Orthorhombic Hf3Mo2N5 from first principles

This crystal was built from Hf3Ti2N5 (Immm; itself made from HfN by substitution) by replacing Ti by Mo.

How was it computed?
Quantum ESPRESSO relaxed the cell in PBE, with GBRV 1.5 ultrasoft PBE pseudopotentials, cutoffs of 45 Ry for the orbitals and 360 Ry for the density, and Gaussian smearing of 0.1 eV. A copy was also relaxed with the machine-learned potential SevenNet-l3i5.

Computing times, on virtual CPUs of a shared server
Method | k-points | One run
PBE (Quantum ESPRESSO) | 10×10×10 | 1.9 min on 16 CPUs
MS2 (VASP) | 10×10×10 | not given
SevenNet-l3i5 | n/a | 2.1 s on 1 CPU
One run is the wall time to compute the 10-atom cell from scratch, at fixed geometry with those k-points, plus any analysis of its bands, orbitals and charges, which differs between methods.

A machine-learned potential finds that this structure, once disturbed, distorts and gains at least 21 meV per atom. The density of states is a broadened average over interpolated bands, and can be 20% or more from the value at the Fermi level itself.

Where are the atoms?
The crystal is orthorhombic (Immm). Its primitive cell in POSCAR format:
Hf3Mo2N5
1.0
-3.123 0 0
0 4.434 0
1.5615 -2.217 -8.0346
N Mo Hf
5 2 3
Direct
0.2949 0.7949 0.5897
0.9029 0.4029 0.8059
0.5 0 0
0.0971 0.5971 0.1941
0.7051 0.2051 0.4103
0.8932 0.8932 0.7863
0.1068 0.1068 0.2137
0.3054 0.3054 0.6108
0.5 0.5 0
0.6946 0.6946 0.3892

What does the calculation predict?
Method | Formation energy (eV/atom) | Volume per atom (Å³) | Bulk modulus (GPa) | Density of states at E_F (states/eV per atom)
PBE | −1.130 | 11.13 | n/a | 0.43
SevenNet-l3i5 | −1.172 | 11.27 | 244 | n/a

It has no band gap in PBE, and the states at the Fermi level are mainly Mo d.

What is known of its stability?
At 0 K, SevenNet-l3i5 finds it unstable, with imaginary vibration at the zone centre (down to 60i cm⁻¹).